Fe2Pt3Co7 (C2/m)

This crystal was built from Fe2Pt3Ni7 (C2/m; itself made from PtNi3 by substitution) by replacing Ni by Co.

The geometry is from r2SCAN (500 eV cutoff) under symmetry constraints. Values from the hybrid HSE06 and PBEsol follow a separate relaxation.

Computing times, on virtual CPUs of a shared AMD EPYC server
Method | k-points | One run
r2SCAN | 7×7×5 | 3.1 min on 2 CPUs
PBEsol | 7×7×5 | 84 s on 2 CPUs
r2SCAN+rVV10 | 7×7×5 | 83 s on 2 CPUs
HSE06 | 7×7×5 | 2.6 min on 16 CPUs
PBEsol+DMFT (w2dynamics) | 8×8×6 | not given
One run is the wall time to compute the 12-atom cell from scratch, at fixed geometry with those k-points, plus any analysis of its bands, orbitals and charges, which differs between methods. DMFT's k-points and times are for primitive cells, which can have fewer atoms, and one run covers its bands and all the iterations of its loop.

r2SCAN tends to overstate a metal's moments. HSE06 tends to make a metal's bands too wide and its moments too large, so a GGA is often nearer to measurement. Bulk Fe2Pt3Co7 was computed with parallel spins. At its relaxed geometry under PBEsol, the lower of two antiparallel starts ends about 70 meV per magnetic atom higher, and no other order was tried.

Formation energy (eV/atom): r2SCAN gives −0.157, HSE06 gives −0.455, PBEsol gives −0.065
Spin moment per atom (μB): r2SCAN gives 1.74, HSE06 gives 1.85, PBEsol gives 1.52
Volume per atom (Å³): r2SCAN gives 12.36, HSE06 gives 13.12, PBEsol gives 11.87
Bulk modulus (GPa): r2SCAN gives 208, PBEsol gives 235

It has no band gap in r2SCAN, and the states at the Fermi level are mainly Co d. It has none in HSE06 either. Dynamical mean-field theory (PBEsol+DMFT in w2dynamics; U = 7.3 eV and J = 0.88 eV on Co d; U = 6.6 eV and J = 0.82 eV on Fe d) describes the paramagnet at 600 K. Such results depend on U and J. The paramagnet is a metal whose carriers scatter off the localised d electrons of Fe, so no mass enhancement is given. It has unscreened d moments of up to 2.5 μB.

At 0 K, PBEsol finds no imaginary vibration at the zone centre, though the machine-learned potential SevenNet-l3i5 finds it unstable, with imaginary vibration at the zone centre (down to 33i cm⁻¹).

The crystal is monoclinic (C2/m). Its primitive cell in extended XYZ format, in Å:
12
Lattice="4.517 -2.5855 -0.0297 4.517 2.5855 -0.0297 -0.0421 0 6.3514" pbc="T T T"
Fe 1.488 0 2.121
Fe 7.504 0 4.171
Co 4.517 0 -0.03
Co 5.23 -1.267 4.215
Co 2.259 1.293 -0.015
Co 2.259 -1.293 -0.015
Co 3.762 -1.267 2.077
Co 3.762 1.267 2.077
Co 5.23 1.267 4.215
Pt 0 0 0
Pt 6.022 0 2.065
Pt 2.97 0 4.227